Ni3Al2In (P-3m1)

Ni3Al2In was derived from NiAl (Pm-3m) by replacing 33.3% of the Al by In in an ordered pattern.

VASP relaxed the cell in r2SCAN, with PBE PAW potentials (Al, Ni, In_d), a 450 eV cutoff, Gaussian smearing of 0.1 eV. A copy was also relaxed with the machine-learned potential PET-OMAD-S.

Computing times, on virtual CPUs of a shared Intel Xeon server
Method | k-points | One run
r2SCAN (VASP) | 10×10×7 | 4.4 min on 1 CPU
TPSS (VASP) | 10×10×7 | 4.2 min on 2 CPUs
HSE06 (VASP) | 8×8×6 | 8 min on 12 CPUs
PET-OMAD-S | n/a | under 1 s on 1 CPU
One run is the wall time to compute the 6-atom cell from scratch, at fixed geometry with those k-points, plus any analysis of its bands, orbitals and charges, which differs between methods. HSE06 (VASP) takes its exact exchange from every second k-point along each axis.

The properties listed below are for a state with no moment on Ni. The thermal expansion is from quasi-harmonic theory to first order, for the perfect crystal. Against 74 measured crystals, r2SCAN's mean coefficient was typically 10% off, and one time in ten 30% or more. PBEsol's was no worse, at 9% and 21%. The phonons were computed in supercells, with k-meshes of their own and a smearing of 0.3 eV. The heat capacity is that of harmonic phonons and any free electrons at the static lattice, with the work of expansion. Against 65 measured crystals, the heat capacity in r2SCAN or PBEsol was typically 1.5% off, and one time in ten 5% or more.

Property | Method and value
Formation energy (eV/atom) | r2SCAN gives −0.448
Volume per atom (Å³) | r2SCAN gives 12.97, PET-OMAD-S gives 12.90
Mean linear thermal expansion coefficient at 300 K (10⁻⁶/K) | r2SCAN gives 12.5
Heat capacity at constant pressure at 300 K (J/(K·mol of atoms)) | r2SCAN gives 23.7

It has no band gap in r2SCAN, and the states at the Fermi level are mainly Ni d. It has none in HSE06 either. RPA@r2SCAN in the program VASP has no result, as it didn't converge within the allowed steps.

At 0 K, r2SCAN finds no imaginary vibration at the zone centre, though PET-OMAD-S finds a vibration that is very soft or unstable. Its r2SCAN energy of mixing from NiAl and NiIn in the Pm-3m structure is +58 meV/atom.

Trigonal, P-3m1 (No. 164), with a = 4.137 Å, c = 5.250 Å
In 1b (0, 0, 1/2)
Al 2d (1/3, 2/3, 0.164)
Ni 2d (2/3, 1/3, 0.295), 1a (0, 0, 0)